WNbO4 (P-421m)

This crystal was modelled from TaNbO4 (P-421m; itself made from NbO2 by substitution) by replacing Ta by W.

How was it computed?
The geometry is from PBE (GPAW, 800 eV cutoff) under symmetry constraints. Single-point runs followed with LAK (VASP). Values from the machine-learned potential CHGNet 0.3.0 follow a separate relaxation.

Computing times, on virtual CPUs of a shared server
Method | k-points | One run
PBE (GPAW) | 7×7×6 | 2 min on 8 CPUs
LAK (VASP) | 7×7×6 | not given
HSEsol (VASP) | 4×4×3 | not given
CHGNet 0.3.0 | n/a | under 1 s on 1 CPU
One run is the wall time to compute the 12-atom cell from scratch, at fixed geometry with those k-points, plus any analysis of its bands, orbitals and charges, which differs between methods.

The density of states is a broadened average over interpolated bands, and can be 20% or more from the value at the Fermi level itself.

What does the calculation predict?
Property | Method and value
Formation energy (eV/atom) | PBE gives −2.212
Volume per atom (Å³) | PBE gives 11.66, CHGNet 0.3.0 gives 12.58
Bulk modulus (GPa) | CHGNet 0.3.0 gives 166
Density of states within 0.4 eV of E_F (states/eV per atom) | PBE gives 0.39, LAK gives 0.34

It has no band gap in PBE, and the states at the Fermi level are mainly W d and Nb d.

What is known of its stability?
At 0 K, CHGNet 0.3.0 finds no imaginary vibration in a supercell of 48 atoms.

Where are the atoms?
Tetragonal, P-421m (No. 113), with a = 4.957 Å, c = 5.696 Å
O 4e (0.279, 0.221, 0.382), 4e (0.205, 0.705, 0.132)
Nb 2c (1/2, 0, 0.142)
W 2c (0, 1/2, 0.392)